Relaxed structures: SmTaO4

In SmTaO4, one Ta atom in 4 was replaced by Ti or Nb. All runs used one cell of 24 atoms, in which the atoms and the lattice relaxed.

SmTaO4 (P2/c), spin-polarized, relaxed in PBEsol (VASP):
{"group": "P2/c", "cell": {"a": 5.182, "b": 5.515, "c": 5.354, "beta": 96.87}, "sites": [["O", "4g", 0.2527, 0.0867, 0.1078], ["O", "4g", 0.2732, 0.4389, 0.4966], ["Sm", "2e", 0, 0.2315, 0.75], ["Ta", "2f", 0.5, 0.3126, 0.25]]}

SmTaO4 (P2/c), spin-polarized, relaxed in PBEsol+U (our DFT code):
{"group": "P2/c", "cell": {"a": 5.186, "b": 5.535, "c": 5.365, "beta": 96.99}, "sites": [["O", "4g", 0.2535, 0.0902, 0.1081], ["O", "4g", 0.2734, 0.4364, 0.4959], ["Sm", "2e", 0, 0.2307, 0.75], ["Ta", "2f", 0.5, 0.3139, 0.25]]}

SmTaO4 (P2/c), spin-polarized, relaxed in r2SCAN (our DFT code):
{"group": "P2/c", "cell": {"a": 5.194, "b": 5.555, "c": 5.373, "beta": 96.47}, "sites": [["O", "4g", 0.2546, 0.0901, 0.1078], ["O", "4g", 0.2743, 0.437, 0.4965], ["Sm", "2e", 0, 0.2317, 0.75], ["Ta", "2f", 0.5, 0.3117, 0.25]]}

Ti substituting for Ta in SmTaO4 (P2/c), 1 in 4, spin-polarized, relaxed in PBEsol (VASP):
24
Lattice="4.4861 0 5.2644 -5.1365 5.4763 0.0299 -5.1365 -5.4763 0.0299" pbc="T T T"
O -6.503 -3.084 0.059
O -6.536 2.404 0.05
O -9.077 0.48 0.637
O -3.906 0.465 0.583
Sm -0.163 -1.286 1.324
Ta -2.71 1.747 1.307
Ta -2.751 -3.729 1.371
Sm -5.299 -1.235 1.354
O -6.693 0.465 2.124
O -1.521 0.48 2.07
O -4.095 -3.084 2.648
O -1.74 -2.41 2.662
O -4.063 2.404 2.657
O -1.728 3.085 2.668
O 0.902 -0.458 3.2
O -4.24 -0.508 3.25
Ti -3.056 -1.704 3.986
Sm -5.622 1.25 4.001
Sm -0.49 1.25 3.97
Ta -3.056 3.761 3.986
O -1.872 -0.508 4.721
O 3.259 -0.458 4.712
O 0.752 -2.391 5.274
O 0.765 3.066 5.28
